Relaxed structures: CaLa2Ir

Films of CaLa2Ir with (11-20) faces were cut to different thicknesses. Each has the bulk's composition, and bare surfaces. Indices refer to the conventional cell of the ordered crystal (R-3m). The in-plane lattice was held at the bulk's, and all atoms relaxed.

CaLa2Ir (R-3m), relaxed in PBEsol:
{"group": "R-3m", "cell": {"a": 4.136, "c": 29.018}, "sites": [["Ca", "3a", 0, 0, 0], ["Ir", "3b", 0, 0, 0.5], ["La", "6c", 0, 0, 0.219]]}

The (11-20) surface of CaLa2Ir (R-3m), 4.1 Å film, relaxed in PBEsol:
8
Lattice="9.9632 0 0 -1.7171 6.9552 0 0 0 15.0681" pbc="T T F"
La 2.961 1.796 6.555
La 5.285 5.159 6.555
Ca -0.859 3.478 6.675
Ir 4.982 0 6.796
Ir 4.123 3.478 8.272
Ca 0 0 8.393
La 6.143 1.682 8.513
La 2.103 5.274 8.513

The (11-20) surface of CaLa2Ir (R-3m), 6.2 Å film, relaxed in PBEsol:
12
Lattice="9.9632 0 0 -1.7171 6.9552 0 0 0 17.1361" pbc="T T F"
Ir 4.982 0 6.504
La 3.017 1.821 6.625
La 5.229 5.134 6.625
Ca -0.859 3.478 6.738
Ca 0 0 8.568
La 6.163 1.444 8.568
Ir 4.123 3.478 8.568
La 2.083 5.511 8.568
Ca -0.859 3.478 10.398
La 3.017 1.821 10.511
La 5.229 5.134 10.511
Ir 4.982 0 10.632

The (11-20) surface of CaLa2Ir (R-3m), 6.2 Å film, relaxed in r2SCAN:
12
Lattice="10.3393 0.0643 0 -1.737 7.0358 0 0 0 17.1361" pbc="T T F"
Ir 5.17 0.032 6.487
La 3.184 1.851 6.608
La 5.419 5.249 6.608
Ca -0.868 3.518 6.726
Ca 0 0 8.568
La 6.359 1.521 8.568
Ir 4.301 3.55 8.568
La 2.243 5.579 8.568
Ca -0.868 3.518 10.41
La 3.184 1.851 10.528
La 5.419 5.249 10.528
Ir 5.17 0.032 10.65

The (11-20) surface of CaLa2Ir (R-3m), 8.3 Å film, relaxed in PBEsol:
16
Lattice="9.9632 0 0 -1.7171 6.9552 0 0 0 19.2042" pbc="T T F"
Ir 4.982 0 6.55
La 3.007 1.834 6.617
La 5.239 5.121 6.617
Ca -0.859 3.478 6.76
La 6.178 1.474 8.537
Ir 4.123 3.478 8.482
La 2.068 5.482 8.537
Ca 0 0 8.669
Ca -0.859 3.478 10.535
Ir 4.982 0 10.722
La 2.926 2.004 10.667
La 5.32 4.951 10.667
Ca 0 0 12.444
La 6.097 1.644 12.587
La 2.149 5.312 12.587
Ir 4.123 3.478 12.654

The (11-20) surface of CaLa2Ir (R-3m), 8.3 Å film, relaxed in r2SCAN:
16
Lattice="10.3393 0.0643 0 -1.737 7.0358 0 0 0 19.2042" pbc="T T F"
Ir 5.17 0.032 6.52
La 3.169 1.869 6.59
La 5.433 5.231 6.59
Ca -0.868 3.518 6.755
Ir 4.301 3.55 8.445
La 6.375 1.535 8.523
La 2.228 5.565 8.523
Ca 0 0 8.631
Ca -0.868 3.518 10.574
La 3.096 2.048 10.682
La 5.506 5.053 10.682
Ir 5.17 0.032 10.759
Ca 0 0 12.45
La 6.302 1.714 12.614
La 2.301 5.387 12.614
Ir 4.301 3.55 12.684
